Relaxed structures: Mg2CdSe2Te

A uniaxial stress strained Mg2CdSe2Te along [100]. Positive strain is tensile. Indices refer to the conventional cell of the ordered crystal (Cmc21). The atoms and the rest of the lattice relaxed, so that the only stress is the imposed one.

Mg2CdSe2Te (Cmc21), relaxed in WC (SIESTA):
{"group": "Cmc2_1", "cell": {"a": 13.117, "b": 7.556, "c": 7.092}, "sites": [["Cd", "4a", 0, 0.316, 0.5246], ["Mg", "8b", 0.177, 0.1568, 0.9997], ["Se", "8b", 0.1722, 0.1615, 0.6341], ["Te", "4a", 0, 0.3246, 0.1277]]}

Mg2CdSe2Te (Cmc21), -1% uniaxial strain along [100], relaxed in r2SCAN (our DFT code):
{"group": "Cmc2_1", "cell": {"a": 13.004, "b": 7.565, "c": 7.108}, "sites": [["Cd", "4a", 0, 0.316, 0.4758], ["Mg", "8b", 0.1778, 0.1563, 0.001], ["Se", "8b", 0.1735, 0.159, 0.3643], ["Te", "4a", 0, 0.3231, 0.8737]]}

Mg2CdSe2Te (Cmc21), -1% uniaxial strain along [100], relaxed in PBEsol (our DFT code):
{"group": "Cmc2_1", "cell": {"a": 12.908, "b": 7.539, "c": 7.084}, "sites": [["Cd", "4a", 0, 0.3165, 0.4765], ["Mg", "8b", 0.1776, 0.1567, 0.001], ["Se", "8b", 0.1724, 0.1594, 0.3648], ["Te", "4a", 0, 0.3256, 0.8719]]}

Mg2CdSe2Te (Cmc21), -1% uniaxial strain along [100], relaxed in WC (SIESTA):
{"group": "Cmc2_1", "cell": {"a": 12.986, "b": 7.592, "c": 7.109}, "sites": [["Cd", "4a", 0, 0.3155, 0.4761], ["Mg", "8b", 0.1772, 0.1572, 0.0007], ["Se", "8b", 0.1723, 0.1591, 0.3653], ["Te", "4a", 0, 0.3272, 0.8719]]}

Mg2CdSe2Te (Cmc21), -2% uniaxial strain along [100], relaxed in r2SCAN (our DFT code):
{"group": "Cmc2_1", "cell": {"a": 12.873, "b": 7.598, "c": 7.123}, "sites": [["Cd", "4a", 0, 0.3158, 0.4764], ["Mg", "8b", 0.178, 0.1565, 0.0014], ["Se", "8b", 0.1737, 0.157, 0.3638], ["Te", "4a", 0, 0.3253, 0.8732]]}

Mg2CdSe2Te (Cmc21), -2% uniaxial strain along [100], relaxed in PBEsol (our DFT code):
{"group": "Cmc2_1", "cell": {"a": 12.778, "b": 7.573, "c": 7.1}, "sites": [["Cd", "4a", 0, 0.3161, 0.4771], ["Mg", "8b", 0.1777, 0.157, 0.0015], ["Se", "8b", 0.1726, 0.1571, 0.3644], ["Te", "4a", 0, 0.3281, 0.8713]]}

Mg2CdSe2Te (Cmc21), -2% uniaxial strain along [100], relaxed in WC (SIESTA):
{"group": "Cmc2_1", "cell": {"a": 12.855, "b": 7.625, "c": 7.127}, "sites": [["Cd", "4a", 0, 0.3149, 0.4771], ["Mg", "8b", 0.1773, 0.1576, 0.0011], ["Se", "8b", 0.1726, 0.1568, 0.3647], ["Te", "4a", 0, 0.3297, 0.8715]]}

Mg2CdSe2Te (Cmc21), -3% uniaxial strain along [100], relaxed in r2SCAN (our DFT code):
{"group": "Cmc2_1", "cell": {"a": 12.741, "b": 7.63, "c": 7.138}, "sites": [["Cd", "4a", 0, 0.3157, 0.4771], ["Mg", "8b", 0.1781, 0.1566, 0.0018], ["Se", "8b", 0.1739, 0.155, 0.3633], ["Te", "4a", 0, 0.3274, 0.8728]]}

Mg2CdSe2Te (Cmc21), -3% uniaxial strain along [100], relaxed in PBEsol (our DFT code):
{"group": "Cmc2_1", "cell": {"a": 12.647, "b": 7.605, "c": 7.116}, "sites": [["Cd", "4a", 0, 0.3158, 0.4777], ["Mg", "8b", 0.1778, 0.1572, 0.002], ["Se", "8b", 0.1728, 0.155, 0.3639], ["Te", "4a", 0, 0.3303, 0.8707]]}

Mg2CdSe2Te (Cmc21), -3% uniaxial strain along [100], relaxed in WC (SIESTA):
{"group": "Cmc2_1", "cell": {"a": 12.724, "b": 7.657, "c": 7.144}, "sites": [["Cd", "4a", 0, 0.3146, 0.4779], ["Mg", "8b", 0.1775, 0.1577, 0.0015], ["Se", "8b", 0.1728, 0.1547, 0.3641], ["Te", "4a", 0, 0.3319, 0.8711]]}

Mg2CdSe2Te (Cmc21), -3% uniaxial strain along [100], other dimensions held, relaxed in r2SCAN (our DFT code):
{"group": "Cmc2_1", "cell": {"a": 12.741, "b": 7.532, "c": 7.092}, "sites": [["Cd", "4a", 0, 0.3156, 0.4768], ["Mg", "8b", 0.1782, 0.1565, 0.002], ["Se", "8b", 0.1739, 0.1564, 0.3631], ["Te", "4a", 0, 0.3251, 0.873]]}

Mg2CdSe2Te (Cmc21), -3% uniaxial strain along [100], other dimensions held, relaxed in PBEsol (our DFT code):
{"group": "Cmc2_1", "cell": {"a": 12.647, "b": 7.505, "c": 7.067}, "sites": [["Cd", "4a", 0, 0.3158, 0.4775], ["Mg", "8b", 0.1779, 0.1571, 0.0022], ["Se", "8b", 0.1729, 0.1564, 0.3636], ["Te", "4a", 0, 0.3279, 0.8711]]}

Mg2CdSe2Te (Cmc21), -3% uniaxial strain along [100], other dimensions held, relaxed in WC (SIESTA):
{"group": "Cmc2_1", "cell": {"a": 12.724, "b": 7.555, "c": 7.093}, "sites": [["Cd", "4a", 0, 0.315, 0.477], ["Mg", "8b", 0.1776, 0.1577, 0.0019], ["Se", "8b", 0.1728, 0.156, 0.3641], ["Te", "4a", 0, 0.3291, 0.8711]]}
